Relaxed structures: LiNbPt2

In LiNbPt2, every Nb atom was replaced by Ti, V, Zr or Ta. Each began in the structure of LiNbPt2, and the atoms and the lattice relaxed within its symmetry.

LiNbPt2 (P4/mmm), relaxed in LDA (GPAW):
{"group": "P4/mmm", "cell": {"a": 2.838, "c": 6.89}, "sites": [["Li", "1a", 0, 0, 0], ["Nb", "1b", 0, 0, 0.5], ["Pt", "2h", 0.5, 0.5, 0.2277]]}

LiNbPt2 (P4/mmm), relaxed in r2SCAN (GPAW):
{"group": "P4/mmm", "cell": {"a": 2.88, "c": 7.021}, "sites": [["Li", "1a", 0, 0, 0], ["Nb", "1b", 0, 0, 0.5], ["Pt", "2h", 0.5, 0.5, 0.2285]]}

LiNbPt2 (P4/mmm), relaxed in TM (VASP):
{"group": "P4/mmm", "cell": {"a": 2.862, "c": 6.908}, "sites": [["Li", "1a", 0, 0, 0], ["Nb", "1b", 0, 0, 0.5], ["Pt", "2h", 0.5, 0.5, 0.2239]]}

LiTiPt2 (P4/mmm), relaxed in LDA (GPAW):
{"group": "P4/mmm", "cell": {"a": 3.15, "c": 5.545}, "sites": [["Li", "1a", 0, 0, 0], ["Pt", "2h", 0.5, 0.5, 0.2447], ["Ti", "1b", 0, 0, 0.5]]}

LiTiPt2 (P4/mmm), relaxed in TM (VASP):
{"group": "P4/mmm", "cell": {"a": 3.174, "c": 5.604}, "sites": [["Li", "1a", 0, 0, 0], ["Pt", "2h", 0.5, 0.5, 0.2443], ["Ti", "1b", 0, 0, 0.5]]}

LiVPt2 (P4/mmm), relaxed in LDA (GPAW):
{"group": "P4/mmm", "cell": {"a": 2.735, "c": 6.97}, "sites": [["Li", "1a", 0, 0, 0], ["Pt", "2h", 0.5, 0.5, 0.2488], ["V", "1b", 0, 0, 0.5]]}

LiVPt2 (P4/mmm), relaxed in TM (VASP):
{"group": "P4/mmm", "cell": {"a": 2.761, "c": 6.947}, "sites": [["Li", "1a", 0, 0, 0], ["Pt", "2h", 0.5, 0.5, 0.2435], ["V", "1b", 0, 0, 0.5]]}

LiZrPt2 (P4/mmm), relaxed in LDA (GPAW):
{"group": "P4/mmm", "cell": {"a": 3.322, "c": 5.592}, "sites": [["Li", "1a", 0, 0, 0], ["Pt", "2h", 0.5, 0.5, 0.2384], ["Zr", "1b", 0, 0, 0.5]]}

LiZrPt2 (P4/mmm), relaxed in TM (VASP):
{"group": "P4/mmm", "cell": {"a": 3.348, "c": 5.663}, "sites": [["Li", "1a", 0, 0, 0], ["Pt", "2h", 0.5, 0.5, 0.2368], ["Zr", "1b", 0, 0, 0.5]]}

LiTaPt2 (P4/mmm), relaxed in LDA (GPAW):
{"group": "P4/mmm", "cell": {"a": 2.848, "c": 6.865}, "sites": [["Li", "1a", 0, 0, 0], ["Pt", "2h", 0.5, 0.5, 0.2286], ["Ta", "1b", 0, 0, 0.5]]}

LiTaPt2 (P4/mmm), relaxed in r2SCAN (GPAW):
{"group": "P4/mmm", "cell": {"a": 2.895, "c": 6.981}, "sites": [["Li", "1a", 0, 0, 0], ["Pt", "2h", 0.5, 0.5, 0.2307], ["Ta", "1b", 0, 0, 0.5]]}

LiTaPt2 (P4/mmm), relaxed in TM (VASP):
{"group": "P4/mmm", "cell": {"a": 2.87, "c": 6.89}, "sites": [["Li", "1a", 0, 0, 0], ["Pt", "2h", 0.5, 0.5, 0.226], ["Ta", "1b", 0, 0, 0.5]]}

LiZrPt2 (P4/mmm), held on the lattice of LiNbPt2, relaxed in PBEsol (VASP) (doubtful):
{"group": "P4/mmm", "cell": {"a": 2.857, "c": 6.935}, "sites": [["Li", "1a", 0, 0, 0], ["Pt", "2h", 0.5, 0.5, 0.2172], ["Zr", "1b", 0, 0, 0.5]]}

LiZrPt2 (P4/mmm), held on the lattice of LiNbPt2, relaxed in LDA (GPAW):
{"group": "P4/mmm", "cell": {"a": 2.838, "c": 6.89}, "sites": [["Li", "1a", 0, 0, 0], ["Pt", "2h", 0.5, 0.5, 0.2176], ["Zr", "1b", 0, 0, 0.5]]}

LiZrPt2 (P4/mmm), held on the lattice of LiNbPt2, relaxed in TM (VASP):
{"group": "P4/mmm", "cell": {"a": 2.862, "c": 6.91}, "sites": [["Li", "1a", 0, 0, 0], ["Pt", "2h", 0.5, 0.5, 0.2149], ["Zr", "1b", 0, 0, 0.5]]}
